Relaxed structures: In2Al2N3As

In In2Al2N3As, one As atom in 4 was replaced by Si, Ge or Te. All runs used one cell of 32 atoms, in which the atoms and the lattice relaxed.

In2Al2N3As (Pm), relaxed in PBEsol (VASP):
{"group": "Pm", "cell": {"a": 5.615, "b": 3.528, "c": 6.196, "beta": 91.4}, "sites": [["Al", "1a", 0.4845, 0, 0.6614], ["Al", "1a", 0.9718, 0, 0.3846], ["As", "1b", 0.1096, 0.5, 0.1723], ["In", "1b", 0.5644, 0.5, 0.1714], ["In", "1b", 0.9806, 0.5, 0.7836], ["N", "1a", 0.1421, 0, 0.6441], ["N", "1a", 0.6388, 0, 0.3847], ["N", "1b", 0.5883, 0.5, 0.7979]]}

Si substituting for As in In2Al2N3As (Pm), 1 in 4, spin-polarized, relaxed in PBEsol (VASP):
32
Lattice="-5.6007 0 6.2822 5.7389 0 6.4126 -5.6698 6.7856 -0.0652" pbc="T T T"
N -2.304 1.696 1.251
Al -2.907 3.386 2.107
N 0.839 0.007 2.262
N -4.826 3.414 2.275
N -2.036 0.004 3.846
Al -0.195 0.134 3.781
Al -0.195 3.259 3.781
N -2.036 3.388 3.846
Al -5.774 3.474 3.853
As -4.944 1.696 5.197
In -8.079 5.105 5.179
In -2.409 5.073 5.245
In -2.373 1.696 5.295
In 3.232 1.696 5.252
As 0.697 4.853 5.317
As -4.973 5.326 5.252
Si 0.718 1.696 5.395
N -7.918 5.089 7.522
In -5.717 1.696 7.554
N -2.252 1.696 7.643
In -5.731 5.099 7.647
N -2.248 5.089 7.587
In -0.061 5.079 7.712
In -0.051 1.696 7.757
Al -8.489 6.78 8.408
Al 2.832 0.007 8.52
N -4.762 3.386 8.545
Al -2.819 3.398 8.473
N -4.756 6.764 8.622
N -7.563 6.751 10.133
N -1.893 3.427 10.198
Al -5.705 6.704 10.2

Ge substituting for As in In2Al2N3As (Pm), 1 in 4, spin-polarized, relaxed in PBEsol (VASP):
32
Lattice="-5.6061 0 6.2939 5.7452 0 6.4253 -5.6756 6.7824 -0.0657" pbc="T T T"
N -2.301 1.696 1.257
Al -2.911 3.384 2.11
N 0.838 0.003 2.264
N -4.83 3.416 2.281
Al -0.207 0.127 3.774
Al -0.207 3.264 3.774
N -2.046 0.004 3.852
N -2.046 3.387 3.852
Al -5.775 3.485 3.861
As -4.954 1.696 5.203
In -8.089 5.102 5.189
In -2.38 1.696 5.306
In 3.279 1.696 5.265
As 0.699 4.835 5.328
In -2.413 5.071 5.255
As -4.977 5.339 5.262
Ge 0.735 1.696 5.416
N -7.927 5.086 7.535
In -5.717 1.696 7.568
N -2.251 5.088 7.601
N -2.261 1.696 7.663
In -5.74 5.1 7.656
In -0.064 5.073 7.721
In -0.066 1.696 7.8
Al -8.498 6.774 8.425
Al 2.834 0.007 8.535
Al -2.823 3.4 8.491
N -4.768 3.389 8.558
N -4.76 6.758 8.641
N -7.565 6.743 10.148
N -1.889 3.43 10.213
Al -5.706 6.688 10.221

Te substituting for As in In2Al2N3As (Pm), 1 in 4, relaxed in PBEsol (VASP):
32
Lattice="-5.5851 0 6.1813 5.747 0 6.3313 -5.666 7.0859 -0.075" pbc="T T T"
N -2.293 1.771 1.246
Al -2.891 3.537 2.07
N -4.827 3.55 2.167
N -4.835 7.071 2.152
Al -5.841 6.993 3.699
N -2.022 0.003 3.809
N -2.022 3.54 3.809
Al -5.759 3.589 3.778
Al -0.175 3.636 3.774
As -5 1.771 5.101
In -2.436 1.771 5.14
In -8.07 5.305 5.073
As -4.972 5.337 5.119
In -2.404 5.324 5.148
Te 0.76 1.771 5.239
N -7.909 5.308 7.421
In -5.664 1.771 7.546
N -2.269 1.771 7.504
In -5.705 5.333 7.516
N -2.243 5.321 7.496
In -0.039 5.296 7.591
In -0.114 1.771 7.797
Al -2.817 3.564 8.341
Al -8.483 7.065 8.266
Al 2.856 0.006 8.401
N -4.754 3.557 8.409
N -4.746 7.079 8.423
N -1.887 3.556 10.049
Al -5.678 7.04 10.034
N -7.553 7.073 9.974
In -2.084 1.771 11.41
As -4.891 5.292 11.375

Te substituting for As in In2Al2N3As (Pm), 1 in 4, relaxed in r2SCAN (VASP):
32
Lattice="-5.5766 0 6.2071 5.743 0 6.362 -5.6598 7.098 -0.0774" pbc="T T T"
N -2.291 1.775 1.261
Al -2.885 3.544 2.086
N -4.821 3.556 2.187
N -4.829 7.082 2.17
Al -5.827 7.002 3.713
N -2.007 0 3.814
N -2.007 3.549 3.814
Al -5.749 3.592 3.792
Al -0.168 3.645 3.79
As -5.006 1.775 5.117
In -8.067 5.315 5.089
As -4.978 5.342 5.131
In -2.44 1.775 5.152
In -2.407 5.332 5.167
Te 0.746 1.775 5.256
N -2.266 1.775 7.549
N -7.899 5.318 7.458
In -5.687 5.343 7.541
N -2.239 5.329 7.535
In -5.646 1.775 7.574
In -0.027 5.304 7.618
In -0.106 1.775 7.829
Al -8.468 7.076 8.308
Al 2.858 0.005 8.448
Al -2.809 3.571 8.385
N -4.745 3.565 8.455
N -4.737 7.091 8.471
N -7.534 7.084 10.009
N -1.874 3.563 10.087
Al -5.666 7.055 10.077
As -4.895 5.305 11.415
In -2.087 1.775 11.459
